Relaxed structures: Mg3Cd2ZnSe6

In Mg3Cd2ZnSe6, every Zn atom was replaced by Be or Hg. Each began in the structure of Mg3Cd2ZnSe6, and the atoms and the lattice relaxed within its symmetry.

Mg3Cd2ZnSe6 (P3m1), relaxed in HSE06 (VASP):
{"group": "P3m1", "cell": {"a": 4.228, "c": 20.666}, "sites": [["Cd", "1b", "1/3", "2/3", 0.0065], ["Cd", "1c", "2/3", "1/3", 0.8306], ["Mg", "1b", "1/3", "2/3", 0.6586], ["Mg", "1c", "2/3", "1/3", 0.1747], ["Mg", "1c", "2/3", "1/3", 0.4941], ["Se", "1b", "1/3", "2/3", 0.1352], ["Se", "1b", "1/3", "2/3", 0.4552], ["Se", "1b", "1/3", "2/3", 0.7833], ["Se", "1c", "2/3", "1/3", 0.2999], ["Se", "1c", "2/3", "1/3", 0.6188], ["Se", "1c", "2/3", "1/3", 0.9592], ["Zn", "1b", "1/3", "2/3", 0.3356]]}

Mg3Cd2ZnSe6 (P3m1), relaxed in PBEsol (Quantum ESPRESSO):
{"group": "P3m1", "cell": {"a": 4.202, "c": 20.563}, "sites": [["Cd", "1b", "1/3", "2/3", 0.0064], ["Cd", "1c", "2/3", "1/3", 0.8316], ["Mg", "1b", "1/3", "2/3", 0.6593], ["Mg", "1c", "2/3", "1/3", 0.1745], ["Mg", "1c", "2/3", "1/3", 0.4936], ["Se", "1b", "1/3", "2/3", 0.1344], ["Se", "1b", "1/3", "2/3", 0.4539], ["Se", "1b", "1/3", "2/3", 0.7846], ["Se", "1c", "2/3", "1/3", 0.3003], ["Se", "1c", "2/3", "1/3", 0.6187], ["Se", "1c", "2/3", "1/3", 0.9595], ["Zn", "1b", "1/3", "2/3", 0.3349]]}

Mg3Cd2ZnSe6 (P3m1), relaxed in LDA (GPAW):
{"group": "P3m1", "cell": {"a": 4.147, "c": 20.335}, "sites": [["Cd", "1b", "1/3", "2/3", 0.0062], ["Cd", "1c", "2/3", "1/3", 0.8321], ["Mg", "1b", "1/3", "2/3", 0.66], ["Mg", "1c", "2/3", "1/3", 0.1743], ["Mg", "1c", "2/3", "1/3", 0.4937], ["Se", "1b", "1/3", "2/3", 0.1337], ["Se", "1b", "1/3", "2/3", 0.4534], ["Se", "1b", "1/3", "2/3", 0.7852], ["Se", "1c", "2/3", "1/3", 0.3001], ["Se", "1c", "2/3", "1/3", 0.6189], ["Se", "1c", "2/3", "1/3", 0.9595], ["Zn", "1b", "1/3", "2/3", 0.3347]]}

Mg3Cd2ZnSe6 (P3m1), relaxed in SG4 (VASP):
{"group": "P3m1", "cell": {"a": 4.202, "c": 20.529}, "sites": [["Cd", "1b", "1/3", "2/3", 0.0066], ["Cd", "1c", "2/3", "1/3", 0.8312], ["Mg", "1b", "1/3", "2/3", 0.6588], ["Mg", "1c", "2/3", "1/3", 0.1748], ["Mg", "1c", "2/3", "1/3", 0.4935], ["Se", "1b", "1/3", "2/3", 0.1349], ["Se", "1b", "1/3", "2/3", 0.4541], ["Se", "1b", "1/3", "2/3", 0.7841], ["Se", "1c", "2/3", "1/3", 0.3006], ["Se", "1c", "2/3", "1/3", 0.6186], ["Se", "1c", "2/3", "1/3", 0.9595], ["Zn", "1b", "1/3", "2/3", 0.3349]]}

Mg3Cd2BeSe6 (P3m1), relaxed in PBEsol (Quantum ESPRESSO):
{"group": "P3m1", "cell": {"a": 4.14, "c": 20.472}, "sites": [["Be", "1b", "1/3", "2/3", 0.3375], ["Cd", "1b", "1/3", "2/3", 0.0102], ["Cd", "1c", "2/3", "1/3", 0.8324], ["Mg", "1b", "1/3", "2/3", 0.6567], ["Mg", "1c", "2/3", "1/3", 0.1814], ["Mg", "1c", "2/3", "1/3", 0.4876], ["Se", "1b", "1/3", "2/3", 0.1381], ["Se", "1b", "1/3", "2/3", 0.4453], ["Se", "1b", "1/3", "2/3", 0.782], ["Se", "1c", "2/3", "1/3", 0.3075], ["Se", "1c", "2/3", "1/3", 0.6128], ["Se", "1c", "2/3", "1/3", 0.9601]]}

Mg3Cd2BeSe6 (P3m1), relaxed in r2SCAN (VASP):
{"group": "P3m1", "cell": {"a": 4.157, "c": 20.556}, "sites": [["Be", "1b", "1/3", "2/3", 0.3388], ["Cd", "1b", "1/3", "2/3", 0.0107], ["Cd", "1c", "2/3", "1/3", 0.8315], ["Mg", "1b", "1/3", "2/3", 0.6556], ["Mg", "1c", "2/3", "1/3", 0.1817], ["Mg", "1c", "2/3", "1/3", 0.4879], ["Se", "1b", "1/3", "2/3", 0.1392], ["Se", "1b", "1/3", "2/3", 0.4463], ["Se", "1b", "1/3", "2/3", 0.7802], ["Se", "1c", "2/3", "1/3", 0.3073], ["Se", "1c", "2/3", "1/3", 0.6126], ["Se", "1c", "2/3", "1/3", 0.9598]]}

Mg3Cd2BeSe6 (P3m1), relaxed in LDA (GPAW):
{"group": "P3m1", "cell": {"a": 4.09, "c": 20.246}, "sites": [["Be", "1b", "1/3", "2/3", 0.3371], ["Cd", "1b", "1/3", "2/3", 0.0098], ["Cd", "1c", "2/3", "1/3", 0.8328], ["Mg", "1b", "1/3", "2/3", 0.6575], ["Mg", "1c", "2/3", "1/3", 0.1807], ["Mg", "1c", "2/3", "1/3", 0.4882], ["Se", "1b", "1/3", "2/3", 0.1372], ["Se", "1b", "1/3", "2/3", 0.4453], ["Se", "1b", "1/3", "2/3", 0.7828], ["Se", "1c", "2/3", "1/3", 0.3069], ["Se", "1c", "2/3", "1/3", 0.6134], ["Se", "1c", "2/3", "1/3", 0.9601]]}

Mg3Cd2BeSe6 (P3m1), relaxed in SG4 (VASP):
{"group": "P3m1", "cell": {"a": 4.134, "c": 20.457}, "sites": [["Be", "1b", "1/3", "2/3", 0.3375], ["Cd", "1b", "1/3", "2/3", 0.0106], ["Cd", "1c", "2/3", "1/3", 0.8322], ["Mg", "1b", "1/3", "2/3", 0.6562], ["Mg", "1c", "2/3", "1/3", 0.182], ["Mg", "1c", "2/3", "1/3", 0.4874], ["Se", "1b", "1/3", "2/3", 0.1387], ["Se", "1b", "1/3", "2/3", 0.4452], ["Se", "1b", "1/3", "2/3", 0.7814], ["Se", "1c", "2/3", "1/3", 0.308], ["Se", "1c", "2/3", "1/3", 0.6125], ["Se", "1c", "2/3", "1/3", 0.9601]]}

Mg3Cd2HgSe6 (P3m1), relaxed in HSE06 (VASP):
{"group": "P3m1", "cell": {"a": 4.293, "c": 20.86}, "sites": [["Cd", "1b", "1/3", "2/3", 0.0021], ["Cd", "1c", "2/3", "1/3", 0.8299], ["Hg", "1b", "1/3", "2/3", 0.3367], ["Mg", "1b", "1/3", "2/3", 0.6619], ["Mg", "1c", "2/3", "1/3", 0.1665], ["Mg", "1c", "2/3", "1/3", 0.5012], ["Se", "1b", "1/3", "2/3", 0.1299], ["Se", "1b", "1/3", "2/3", 0.4648], ["Se", "1b", "1/3", "2/3", 0.7856], ["Se", "1c", "2/3", "1/3", 0.2907], ["Se", "1c", "2/3", "1/3", 0.6247], ["Se", "1c", "2/3", "1/3", 0.9577]]}

Mg3Cd2HgSe6 (P3m1), relaxed in PBEsol (Quantum ESPRESSO):
{"group": "P3m1", "cell": {"a": 4.274, "c": 20.726}, "sites": [["Cd", "1b", "1/3", "2/3", 0.0016], ["Cd", "1c", "2/3", "1/3", 0.8306], ["Hg", "1b", "1/3", "2/3", 0.3363], ["Mg", "1b", "1/3", "2/3", 0.6625], ["Mg", "1c", "2/3", "1/3", 0.1657], ["Mg", "1c", "2/3", "1/3", 0.5008], ["Se", "1b", "1/3", "2/3", 0.1291], ["Se", "1b", "1/3", "2/3", 0.4644], ["Se", "1b", "1/3", "2/3", 0.787], ["Se", "1c", "2/3", "1/3", 0.2906], ["Se", "1c", "2/3", "1/3", 0.6251], ["Se", "1c", "2/3", "1/3", 0.958]]}

Mg3Cd2HgSe6 (P3m1), relaxed in r2SCAN (VASP):
{"group": "P3m1", "cell": {"a": 4.287, "c": 20.873}, "sites": [["Cd", "1b", "1/3", "2/3", 0.0021], ["Cd", "1c", "2/3", "1/3", 0.8301], ["Hg", "1b", "1/3", "2/3", 0.3371], ["Mg", "1b", "1/3", "2/3", 0.662], ["Mg", "1c", "2/3", "1/3", 0.1661], ["Mg", "1c", "2/3", "1/3", 0.5013], ["Se", "1b", "1/3", "2/3", 0.1298], ["Se", "1b", "1/3", "2/3", 0.4653], ["Se", "1b", "1/3", "2/3", 0.7855], ["Se", "1c", "2/3", "1/3", 0.29], ["Se", "1c", "2/3", "1/3", 0.6248], ["Se", "1c", "2/3", "1/3", 0.9576]]}

Mg3Cd2HgSe6 (P3m1), relaxed in LDA (GPAW):
{"group": "P3m1", "cell": {"a": 4.22, "c": 20.494}, "sites": [["Cd", "1b", "1/3", "2/3", 0.0012], ["Cd", "1c", "2/3", "1/3", 0.831], ["Hg", "1b", "1/3", "2/3", 0.3363], ["Mg", "1b", "1/3", "2/3", 0.6633], ["Mg", "1c", "2/3", "1/3", 0.1651], ["Mg", "1c", "2/3", "1/3", 0.5012], ["Se", "1b", "1/3", "2/3", 0.1282], ["Se", "1b", "1/3", "2/3", 0.4644], ["Se", "1b", "1/3", "2/3", 0.7878], ["Se", "1c", "2/3", "1/3", 0.2899], ["Se", "1c", "2/3", "1/3", 0.6255], ["Se", "1c", "2/3", "1/3", 0.9579]]}

Mg3Cd2HgSe6 (P3m1), relaxed in SG4 (VASP):
{"group": "P3m1", "cell": {"a": 4.274, "c": 20.684}, "sites": [["Cd", "1b", "1/3", "2/3", 0.0017], ["Cd", "1c", "2/3", "1/3", 0.8302], ["Hg", "1b", "1/3", "2/3", 0.3364], ["Mg", "1b", "1/3", "2/3", 0.662], ["Mg", "1c", "2/3", "1/3", 0.1657], ["Mg", "1c", "2/3", "1/3", 0.501], ["Se", "1b", "1/3", "2/3", 0.1295], ["Se", "1b", "1/3", "2/3", 0.4648], ["Se", "1b", "1/3", "2/3", 0.7866], ["Se", "1c", "2/3", "1/3", 0.2907], ["Se", "1c", "2/3", "1/3", 0.6252], ["Se", "1c", "2/3", "1/3", 0.958]]}
